Relaxed structures from a DFT study of C on O's site in Pb2ZrTiO6 (R3m)

They can include metastable forms and reference structures, such as a clean host or a free molecule. Learned potentials proposed many of the starting structures, and made any amorphous part.

A periodic cell (1 C, 35 O, 12 Pb, 6 Ti and 6 Zr atoms, charge -2), relaxed in DD-RSH-CAM:
60
Lattice="5.7339 -6.621 -4.7477 -2.867 8.2762 -4.7477 5.7339 6.621 4.7477" pbc="T T T"
O 4.279 2.383 -7.549
Ti 2.829 1.74 -6.257
O 5.759 -1.662 -5.381
O 4.243 0.739 -5.398
O 1.549 5.857 -5.355
O 7.358 5.769 -5.295
O 2.928 3.201 -5.213
O 4.469 5.654 -5.19
Pb 5.588 3.418 -4.776
Pb 8.401 8.112 -4.815
Zr 5.65 0.067 -3.954
Zr 8.548 4.857 -3.871
Zr 2.851 5.056 -3.879
O 4.213 -0.926 -2.942
O 5.721 1.765 -2.923
O 1.424 4.049 -2.915
O 8.714 6.641 -2.93
O 4.346 8.972 -2.87
O 1.596 9.085 -2.889
C 7.25 -0.891 -2.788
O 4.359 4.042 -2.827
O 7.066 4.061 -2.847
O 2.943 6.716 -2.824
O 7.243 8.952 -2.847
Pb 5.752 -2.877 -2.53
Pb 8.278 1.361 -2.511
Pb -0.303 6.592 -2.547
Pb 5.59 6.89 -2.47
Pb 2.757 1.896 -2.446
Ti 8.571 -1.654 -1.51
Ti 2.826 -1.626 -1.505
Ti -0.071 3.297 -1.487
Ti 5.695 3.362 -1.494
Ti 2.798 8.281 -1.527
O 7.149 2.316 -0.594
O 4.382 2.397 -0.56
O 7.209 7.385 -0.566
O 1.464 7.499 -0.575
O 2.949 9.9 -0.576
O 8.805 -0.069 -0.475
O 2.928 -0.024 -0.538
O 10.14 2.501 -0.478
O 1.503 2.553 -0.546
O 5.821 4.86 -0.476
O 4.321 7.439 -0.542
O 4.471 12.387 -0.5
Pb 5.662 0.2 -0.102
Pb 2.674 5.027 0.015
Pb 8.487 5.103 -0.025
Pb 5.691 9.991 -0.003
Zr 2.803 1.621 0.873
Zr 8.626 1.729 0.866
Zr 5.71 6.648 0.877
O 3.052 3.312 1.949
O 8.601 3.403 1.887
O 7.278 5.755 1.897
O 5.819 8.373 1.898
O 4.468 10.729 1.873
O 4.36 5.691 1.963
Pb 5.535 3.364 2.261

A periodic cell (1 C, 35 O, 12 Pb, 6 Ti and 6 Zr atoms, charge +5, net moment 1 μB), relaxed in DD-RSH-CAM:
60
Lattice="5.7339 -6.621 -4.7477 -2.867 8.2762 -4.7477 5.7339 6.621 4.7477" pbc="T T T"
O 4.162 2.376 -7.568
Ti 2.868 1.711 -6.202
O 1.982 6.177 -5.715
O 4.115 5.986 -5.396
O 4.15 0.796 -5.165
O 2.704 3.284 -5.237
O 7.187 5.764 -5.248
O 5.614 -1.693 -5.146
Pb 5.982 3.326 -4.883
Pb 8.434 8.149 -4.753
Zr 5.716 0.148 -4.133
Zr 8.669 4.94 -3.86
Zr 2.859 4.897 -3.802
Pb 5.448 -3.708 -3.139
O 3.117 -3.025 -2.892
O 7.004 4.145 -2.851
O 1.23 4.219 -2.874
O 1.378 9.143 -2.866
O 7.195 9.142 -2.883
O 5.644 1.711 -2.816
O 4.269 4.107 -2.794
O 2.672 6.733 -2.827
O 8.418 6.698 -2.848
O 4.122 9.201 -2.757
Pb 0.208 6.822 -2.658
Pb 8.93 1.608 -2.546
Pb 5.939 6.554 -2.504
Pb 2.701 11.35 -2.463
O 6.308 -1.099 -2.354
Pb 2.891 1.723 -2.421
Ti 2.605 -1.66 -1.608
Ti 8.824 -1.656 -1.56
Ti 5.781 3.311 -1.604
Ti 0.019 3.425 -1.587
Ti 2.962 8.224 -1.554
C 6.032 -1.811 -1.345
O 3.051 -0.066 -0.675
O 1.373 2.488 -0.62
O 4.263 2.522 -0.557
O 5.611 5.006 -0.592
O 7.037 7.551 -0.607
O 8.663 0.122 -0.548
O 7.1 2.639 -0.482
O 10.027 2.57 -0.489
O 1.342 7.514 -0.544
O 4.237 7.524 -0.545
O 2.687 9.929 -0.534
O 4.38 12.403 -0.484
Pb 8.682 4.712 -0.407
Pb 3.189 4.866 -0.238
Pb 5.844 9.69 -0.211
Pb 5.484 0.473 -0.054
Zr 8.471 1.593 0.772
Zr 5.797 6.595 0.834
Zr 2.696 1.741 0.862
O 2.901 3.453 1.799
O 4.109 5.922 1.764
O 5.629 8.412 1.821
O 7.287 5.8 1.934
O 4.244 10.713 2.088

A periodic cell (1 C, 35 O, 12 Pb, 6 Ti and 6 Zr atoms, charge +2), relaxed in DD-RSH-CAM:
60
Lattice="5.7339 -6.621 -4.7477 -2.867 8.2762 -4.7477 5.7339 6.621 4.7477" pbc="T T T"
O 4.158 2.441 -7.63
Pb 2.612 4.678 -7.22
Ti 2.799 1.593 -6.242
O 5.705 -1.612 -5.337
O 4.114 0.807 -5.263
O 2.758 3.298 -5.312
O 7.187 5.616 -5.326
O 1.379 5.828 -5.347
O 4.403 5.732 -5.197
Pb 5.73 3.547 -4.814
Zr 5.752 0.276 -4.227
Zr 2.878 4.962 -3.921
Zr 8.59 4.966 -3.846
O 1.689 -0.808 -2.892
O 5.682 1.768 -2.88
O 7.053 4.105 -2.878
O 1.272 4.174 -2.882
O 2.679 6.738 -2.932
O 8.437 6.738 -2.864
O 7.216 9.149 -2.892
O 1.507 9.233 -2.901
C 7.153 -0.907 -2.753
O 4.344 4.125 -2.832
O 4.201 9.05 -2.818
Pb 0.233 6.508 -2.663
O 5.923 -0.979 -2.543
Pb 8.801 1.754 -2.464
Pb 2.763 1.701 -2.402
Pb 5.737 6.557 -2.387
Ti 5.672 3.234 -1.564
Ti -0.026 3.399 -1.465
Ti 2.942 8.331 -1.502
Ti 2.698 -1.75 -1.426
Ti 8.624 -1.655 -1.362
O 1.386 7.54 -0.733
O 2.984 -0.009 -0.632
O 1.416 2.499 -0.611
O 4.3 2.52 -0.58
O 10.041 2.481 -0.572
O 7.188 2.567 -0.561
O 7.062 7.501 -0.595
O 8.634 -0.023 -0.508
O 5.82 4.966 -0.549
O 4.212 7.39 -0.538
O 2.887 9.897 -0.54
O 4.291 12.455 -0.455
Pb 8.332 4.778 -0.199
Pb 5.536 0.008 -0.019
Pb 11.378 0.047 0.03
Pb 2.937 5.078 -0.035
Pb 5.771 9.826 -0.001
Zr 8.496 1.646 0.863
Zr 2.761 1.705 0.868
Zr 5.771 6.569 0.93
O 2.879 3.453 1.849
O 8.702 3.495 1.848
O 4.233 5.755 1.92
O 5.726 8.36 1.854
O 4.309 10.633 1.931
Pb 5.446 3.154 2.249

A periodic cell (36 O, 12 Pb, 6 Ti and 6 Zr atoms), relaxed in DD-RSH-CAM:
60
Lattice="5.7339 -6.621 -4.7477 -2.867 8.2762 -4.7477 5.7339 6.621 4.7477" pbc="T T T"
O 4.193 2.405 -7.622
Ti 2.906 1.636 -6.24
O 5.748 -1.678 -5.346
O 4.276 0.815 -5.326
O 2.821 3.289 -5.331
O 1.431 5.793 -5.342
O 4.316 5.786 -5.331
O 7.155 5.785 -5.343
Pb 2.937 -1.67 -4.726
Pb 0.09 3.24 -4.748
Pb 5.8 3.288 -4.73
Pb 2.786 8.249 -4.744
Pb 8.521 8.244 -4.738
Zr 5.777 -0.015 -3.872
Zr 2.908 4.941 -3.859
Zr 8.659 4.928 -3.884
O 4.254 -0.88 -2.905
O 7.278 -0.901 -2.885
O 5.763 1.747 -2.891
O 1.348 4.096 -2.901
O 4.394 4.072 -2.877
O 7.08 4.128 -2.901
O 2.805 6.715 -2.888
O 8.52 6.693 -2.893
O 7.234 9.045 -2.903
O 1.5 9.084 -2.913
O 4.184 9.051 -2.87
Pb 5.65 -3.308 -2.392
Pb 2.894 1.568 -2.407
Pb 8.674 1.625 -2.391
Pb 5.93 6.506 -2.437
Pb 0.107 6.576 -2.404
Pb 2.717 11.461 -2.432
Ti 2.832 -1.698 -1.491
Ti 8.588 -1.675 -1.49
Ti 0.019 3.285 -1.502
Ti 5.745 3.267 -1.483
Ti 2.932 8.226 -1.493
O 2.9 -0.013 -0.59
O 8.634 -0.02 -0.583
O 1.444 2.481 -0.596
O 4.342 2.468 -0.582
O 7.179 2.468 -0.59
O 10.074 2.453 -0.59
O 5.76 4.942 -0.584
O 1.429 7.434 -0.606
O 7.168 7.44 -0.592
O 2.82 9.918 -0.598
O 4.332 12.414 -0.562
O 4.266 7.45 -0.548
Pb 2.905 4.938 0.016
Zr 2.813 1.626 0.872
Zr 8.566 1.629 0.89
Zr 5.769 6.576 0.875
O 5.771 8.349 1.847
O 2.927 3.391 1.852
O 8.646 3.395 1.866
O 4.237 5.74 1.864
O 7.301 5.755 1.866
O 4.386 10.667 1.87

A periodic cell (1 C, 35 O, 12 Pb, 6 Ti and 6 Zr atoms, charge +4), relaxed in HSE06:
60
Lattice="5.7339 -6.621 -4.7477 -2.867 8.2762 -4.7477 5.7339 6.621 4.7477" pbc="T T T"
O 4.154 2.454 -7.569
Ti 2.844 1.628 -6.234
O 3.999 6.034 -5.515
O 2.713 3.337 -5.316
O 1.256 5.861 -5.265
O 5.624 -1.618 -5.239
O 7.064 5.662 -5.171
O 4.116 0.838 -5.146
Pb 5.848 3.453 -4.86
Pb 8.574 8.292 -4.726
Zr 5.72 0.195 -4.167
Zr 2.762 4.949 -3.941
Zr 8.602 4.96 -3.85
O 1.801 -0.736 -2.931
O 4.331 4.25 -2.919
O 2.65 6.771 -2.881
O 7.192 9.122 -2.909
O 5.632 1.744 -2.823
O 7.033 4.115 -2.828
O 1.269 4.218 -2.822
O 8.489 6.731 -2.831
O 4.151 9.134 -2.795
O 1.436 9.238 -2.849
Pb 5.314 -3.653 -2.656
Pb 0.163 6.528 -2.667
Pb 8.976 1.719 -2.615
Pb 5.823 6.474 -2.532
Pb 2.806 11.241 -2.545
O 6.025 -1.052 -2.445
Pb 2.789 1.703 -2.407
C 7.014 -1.492 -1.794
Ti 9.038 -1.577 -1.65
Ti 5.75 3.201 -1.602
Ti -0.016 3.41 -1.456
Ti 2.953 8.241 -1.496
Ti 2.675 -1.734 -1.441
O 2.943 0.047 -0.596
O 8.746 0.005 -0.593
O 1.377 2.521 -0.573
O 9.999 2.549 -0.552
O 4.228 2.633 -0.576
O 5.683 5.02 -0.581
O 7.061 7.558 -0.625
O 7.11 2.595 -0.497
O 1.394 7.5 -0.539
O 4.239 7.468 -0.534
O 2.8 9.91 -0.522
O 4.202 12.493 -0.507
Pb 8.514 4.675 -0.266
Pb 3.238 4.865 -0.349
Pb 5.754 9.798 -0.107
Pb 5.35 0.084 -0.006
Zr 8.481 1.525 0.755
Zr 5.944 6.597 0.826
Zr 2.722 1.768 0.913
O 8.69 3.474 1.838
O 4.292 5.871 1.822
O 5.697 8.374 1.844
O 2.953 3.525 1.859
O 4.311 10.671 1.943

A periodic cell (1 C, 35 O, 12 Pb, 6 Ti and 6 Zr atoms, charge +4), relaxed in DD-RSH-CAM:
60
Lattice="5.7339 -6.621 -4.7477 -2.867 8.2762 -4.7477 5.7339 6.621 4.7477" pbc="T T T"
Pb 2.84 1.669 -9.439
O 4.139 2.475 -7.57
Ti 2.84 1.631 -6.228
O 3.995 6.042 -5.54
O 5.623 -1.598 -5.267
O 2.698 3.335 -5.321
O 1.253 5.861 -5.29
O 4.137 0.859 -5.167
O 7.088 5.666 -5.189
Pb 5.838 3.472 -4.833
Zr 5.726 0.214 -4.183
Zr 2.753 4.949 -3.941
Zr 8.605 4.967 -3.84
O 1.773 -0.763 -2.913
O 5.65 1.773 -2.851
O 4.33 4.26 -2.94
O 2.632 6.771 -2.889
O 7.19 9.127 -2.907
O 1.436 9.24 -2.871
O 7.025 4.131 -2.837
O 1.26 4.217 -2.843
O 8.489 6.737 -2.829
O 4.14 9.116 -2.804
Pb 5.281 -3.648 -2.624
Pb 8.995 1.711 -2.59
Pb 0.163 6.519 -2.645
O 6.044 -1.039 -2.465
Pb 5.82 6.474 -2.506
Pb 2.801 11.212 -2.524
Pb 2.784 1.691 -2.378
C 7.023 -1.482 -1.809
Ti 9.053 -1.569 -1.646
Ti 5.764 3.198 -1.604
Ti -0.014 3.421 -1.452
Ti 2.948 8.235 -1.502
Ti 2.659 -1.745 -1.431
O 2.928 0.036 -0.593
O 8.777 0.006 -0.59
O 1.383 2.534 -0.577
O 4.229 2.639 -0.609
O 10.006 2.559 -0.562
O 5.682 5.016 -0.583
O 1.391 7.498 -0.559
O 7.075 7.545 -0.613
O 7.12 2.59 -0.515
O 4.234 7.461 -0.548
O 2.808 9.901 -0.53
O 4.207 12.472 -0.492
Pb 3.266 4.855 -0.329
Pb 8.509 4.653 -0.227
Pb 5.749 9.794 -0.086
Pb 5.332 0.071 -0.008
Zr 8.471 1.513 0.76
Zr 5.948 6.598 0.834
Zr 2.711 1.774 0.927
O 2.988 3.53 1.849
O 8.669 3.46 1.842
O 4.301 5.869 1.828
O 5.686 8.378 1.845
O 4.31 10.662 1.941

A periodic cell (1 C, 35 O, 12 Pb, 6 Ti and 6 Zr atoms, charge +4), relaxed in r2SCAN:
60
Lattice="5.7339 -6.621 -4.7477 -2.867 8.2762 -4.7477 5.7339 6.621 4.7477" pbc="T T T"
O 4.182 2.417 -7.563
Ti 2.837 1.63 -6.266
O 3.996 6.037 -5.493
O 2.725 3.349 -5.322
O 5.612 -1.634 -5.209
O 1.252 5.856 -5.217
O 4.085 0.81 -5.127
O 7.039 5.659 -5.146
Pb 5.868 3.442 -4.914
Zr 5.701 0.182 -4.169
Zr 2.765 4.94 -3.936
Zr 8.61 4.949 -3.861
O 2.985 -3.139 -2.892
O 1.824 -0.716 -2.941
O 4.336 4.234 -2.88
O 2.686 6.771 -2.863
O 7.211 9.116 -2.913
O 5.61 1.725 -2.802
O 7.051 4.096 -2.814
O 1.283 4.213 -2.795
O 8.474 6.723 -2.82
O 1.451 9.232 -2.815
O 4.175 9.156 -2.759
Pb 5.362 -3.657 -2.709
Pb 0.152 6.539 -2.692
Pb 8.946 1.703 -2.642
Pb 5.818 6.493 -2.566
Pb 2.83 11.264 -2.583
Pb 2.811 1.696 -2.454
O 5.956 -1.055 -2.417
C 6.985 -1.482 -1.789
Ti 9.013 -1.589 -1.647
Ti 5.738 3.231 -1.606
Ti 2.696 -1.736 -1.458
Ti -0.008 3.384 -1.48
Ti 2.94 8.241 -1.512
O 2.969 0.05 -0.593
O 8.731 0.004 -0.584
O 1.366 2.483 -0.551
O 9.997 2.522 -0.552
O 5.681 5.027 -0.58
O 7.029 7.588 -0.631
O 4.23 2.636 -0.535
O 7.095 2.598 -0.462
O 1.377 7.515 -0.535
O 4.232 7.47 -0.492
O 2.784 9.917 -0.509
O 4.176 12.503 -0.533
Pb 3.213 4.887 -0.36
Pb 8.543 4.705 -0.3
Pb 5.757 9.788 -0.164
Pb 5.383 0.113 -0.022
Zr 8.491 1.55 0.744
Zr 5.938 6.599 0.82
Zr 2.742 1.755 0.893
O 4.291 5.867 1.828
O 2.927 3.52 1.881
O 5.696 8.389 1.854
O 4.323 10.689 1.96
Pb 5.722 6.638 4.726
